Relaxed structures: Si5C7

In Si5C7, a fraction x of the Si atoms was replaced by Ge. Every composition used one cell of 12 atoms with 5 of these sites, and the atoms and the lattice relaxed.

Si3Ge2C7 (Cm), unstable to distortion according to a learned potential, relaxed in PBEsol:
{"group": "Cm", "cell": {"a": 13.019, "b": 2.806, "c": 7.503, "beta": 101.11}, "sites": [["C", "2a", 0.1575, 0.5, 0.2943], ["C", "2a", 0.2139, 0, 0.281], ["C", "2a", 0.3116, 0, 0.2387], ["C", "2a", 0.3975, 0, 0.6863], ["C", "2a", 0.4243, 0.5, 0.6261], ["C", "2a", 0.4634, 0.5, 0.0604], ["C", "2a", 0.4879, 0.5, 0.4832], ["Ge", "2a", 0.0889, 0.5, 0.5116], ["Ge", "2a", 0.3347, 0, 0.9031], ["Si", "2a", 0.055, 0.5, 0.0661], ["Si", "2a", 0.1665, 0.5, 0.8404], ["Si", "2a", 0.3988, 0.5, 0.2589]]}

Si2Ge3C7 (Cm), unstable to distortion according to a learned potential, relaxed in r2SCAN:
{"group": "Cm", "cell": {"a": 13.153, "b": 2.833, "c": 7.599, "beta": 101.08}, "sites": [["C", "2a", 0.1586, 0.5, 0.3024], ["C", "2a", 0.2158, 0, 0.2914], ["C", "2a", 0.3124, 0, 0.2549], ["C", "2a", 0.3982, 0, 0.6823], ["C", "2a", 0.4251, 0.5, 0.622], ["C", "2a", 0.453, 0.5, 0.0555], ["C", "2a", 0.4885, 0.5, 0.4802], ["Ge", "2a", 0.0565, 0.5, 0.0593], ["Ge", "2a", 0.0865, 0.5, 0.5101], ["Ge", "2a", 0.3387, 0, 0.898], ["Si", "2a", 0.1706, 0.5, 0.8328], ["Si", "2a", 0.3961, 0.5, 0.2611]]}

Si2Ge3C7 (Cm), unstable to distortion according to a learned potential, relaxed in PBEsol:
{"group": "Cm", "cell": {"a": 13.172, "b": 2.821, "c": 7.571, "beta": 101.43}, "sites": [["C", "2a", 0.1589, 0.5, 0.3031], ["C", "2a", 0.2146, 0, 0.2907], ["C", "2a", 0.3111, 0, 0.2518], ["C", "2a", 0.3993, 0, 0.683], ["C", "2a", 0.4255, 0.5, 0.6233], ["C", "2a", 0.4518, 0.5, 0.0533], ["C", "2a", 0.4881, 0.5, 0.4811], ["Ge", "2a", 0.0567, 0.5, 0.0581], ["Ge", "2a", 0.0871, 0.5, 0.5108], ["Ge", "2a", 0.3397, 0, 0.9001], ["Si", "2a", 0.1712, 0.5, 0.8343], ["Si", "2a", 0.396, 0.5, 0.2604]]}

SiGe4C7 (Cm), unstable to distortion according to a learned potential, relaxed in PBEsol:
{"group": "Cm", "cell": {"a": 13.278, "b": 2.838, "c": 7.683, "beta": 101.24}, "sites": [["C", "2a", 0.1549, 0.5, 0.3006], ["C", "2a", 0.2108, 0, 0.2901], ["C", "2a", 0.3063, 0, 0.2551], ["C", "2a", 0.401, 0, 0.6835], ["C", "2a", 0.428, 0.5, 0.6263], ["C", "2a", 0.451, 0.5, 0.0447], ["C", "2a", 0.4918, 0.5, 0.4891], ["Ge", "2a", 0.0564, 0.5, 0.0547], ["Ge", "2a", 0.0893, 0.5, 0.5136], ["Ge", "2a", 0.3405, 0, 0.8957], ["Ge", "2a", 0.3972, 0.5, 0.2626], ["Si", "2a", 0.1728, 0.5, 0.834]]}

Ge5C7 (Cm), unstable to distortion according to a learned potential, relaxed in r2SCAN:
{"group": "Cm", "cell": {"a": 13.467, "b": 2.853, "c": 7.813, "beta": 100.36}, "sites": [["C", "2a", 0.1527, 0.5, 0.2957], ["C", "2a", 0.2099, 0, 0.2888], ["C", "2a", 0.3056, 0, 0.2633], ["C", "2a", 0.4064, 0, 0.6875], ["C", "2a", 0.4311, 0.5, 0.6262], ["C", "2a", 0.4504, 0.5, 0.0507], ["C", "2a", 0.4903, 0.5, 0.4835], ["Ge", "2a", 0.0553, 0.5, 0.0587], ["Ge", "2a", 0.0852, 0.5, 0.5029], ["Ge", "2a", 0.1707, 0.5, 0.8273], ["Ge", "2a", 0.349, 0, 0.8997], ["Ge", "2a", 0.3934, 0.5, 0.2656]]}

Ge5C7 (Cm), unstable to distortion according to a learned potential, relaxed in PBEsol:
{"group": "Cm", "cell": {"a": 13.529, "b": 2.83, "c": 7.805, "beta": 100.64}, "sites": [["C", "2a", 0.1529, 0.5, 0.2957], ["C", "2a", 0.2084, 0, 0.2878], ["C", "2a", 0.3039, 0, 0.2605], ["C", "2a", 0.4087, 0, 0.6893], ["C", "2a", 0.4321, 0.5, 0.628], ["C", "2a", 0.449, 0.5, 0.0502], ["C", "2a", 0.4894, 0.5, 0.4836], ["Ge", "2a", 0.0553, 0.5, 0.0575], ["Ge", "2a", 0.0861, 0.5, 0.5031], ["Ge", "2a", 0.1709, 0.5, 0.8279], ["Ge", "2a", 0.3501, 0, 0.9012], ["Ge", "2a", 0.3934, 0.5, 0.2653]]}
